Relaxed structures: HfTaNb2N4

In HfTaNb2N4, every Hf atom was replaced by Ti or Zr. Each began in the structure of HfTaNb2N4, and the atoms and the lattice relaxed within its symmetry.

HfTaNb2N4 (P4mm), relaxed in PBEsol (our DFT code):
{"group": "P4mm", "cell": {"a": 3.097, "c": 8.945}, "sites": [["Hf", "1b", 0.5, 0.5, 0.5105], ["N", "1a", 0, 0, 0.4875], ["N", "1a", 0, 0, 0.9906], ["N", "1b", 0.5, 0.5, 0.26], ["N", "1b", 0.5, 0.5, 0.7616], ["Nb", "1a", 0, 0, 0.7462], ["Nb", "1b", 0.5, 0.5, 0.0093], ["Ta", "1a", 0, 0, 0.2343]]}

HfTaNb2N4 (P4mm), relaxed in PBE (VASP):
{"group": "P4mm", "cell": {"a": 3.121, "c": 9.05}, "sites": [["Hf", "1b", 0.5, 0.5, 0.511], ["N", "1a", 0, 0, 0.4874], ["N", "1a", 0, 0, 0.9897], ["N", "1b", 0.5, 0.5, 0.2613], ["N", "1b", 0.5, 0.5, 0.7619], ["Nb", "1a", 0, 0, 0.7455], ["Nb", "1b", 0.5, 0.5, 0.0103], ["Ta", "1a", 0, 0, 0.2328]]}

TiTaNb2N4 (P4mm), relaxed in PBEsol (our DFT code):
{"group": "P4mm", "cell": {"a": 3.052, "c": 8.79}, "sites": [["N", "1a", 0, 0, 0.4897], ["N", "1a", 0, 0, 0.9896], ["N", "1b", 0.5, 0.5, 0.2649], ["N", "1b", 0.5, 0.5, 0.7547], ["Nb", "1a", 0, 0, 0.7354], ["Nb", "1b", 0.5, 0.5, 0.0109], ["Ta", "1a", 0, 0, 0.2442], ["Ti", "1b", 0.5, 0.5, 0.5107]]}

ZrTaNb2N4 (P4mm), relaxed in PBEsol (our DFT code):
{"group": "P4mm", "cell": {"a": 3.107, "c": 8.951}, "sites": [["N", "1a", 0, 0, 0.4874], ["N", "1a", 0, 0, 0.9913], ["N", "1b", 0.5, 0.5, 0.2574], ["N", "1b", 0.5, 0.5, 0.7632], ["Nb", "1a", 0, 0, 0.7455], ["Nb", "1b", 0.5, 0.5, 0.0089], ["Ta", "1a", 0, 0, 0.2362], ["Zr", "1b", 0.5, 0.5, 0.5102]]}

ZrTaNb2N4 (P4mm), relaxed in PBE (VASP):
{"group": "P4mm", "cell": {"a": 3.132, "c": 9.064}, "sites": [["N", "1a", 0, 0, 0.4868], ["N", "1a", 0, 0, 0.9904], ["N", "1b", 0.5, 0.5, 0.2581], ["N", "1b", 0.5, 0.5, 0.7639], ["Nb", "1a", 0, 0, 0.7451], ["Nb", "1b", 0.5, 0.5, 0.0098], ["Ta", "1a", 0, 0, 0.2345], ["Zr", "1b", 0.5, 0.5, 0.5112]]}

TiTaNb2N4 (P4mm), held on the lattice of HfTaNb2N4, relaxed in PBEsol (our DFT code):
{"group": "P4mm", "cell": {"a": 3.097, "c": 8.945}, "sites": [["N", "1a", 0, 0, 0.4896], ["N", "1a", 0, 0, 0.9901], ["N", "1b", 0.5, 0.5, 0.2641], ["N", "1b", 0.5, 0.5, 0.7543], ["Nb", "1a", 0, 0, 0.7343], ["Nb", "1b", 0.5, 0.5, 0.0121], ["Ta", "1a", 0, 0, 0.2443], ["Ti", "1b", 0.5, 0.5, 0.5111]]}
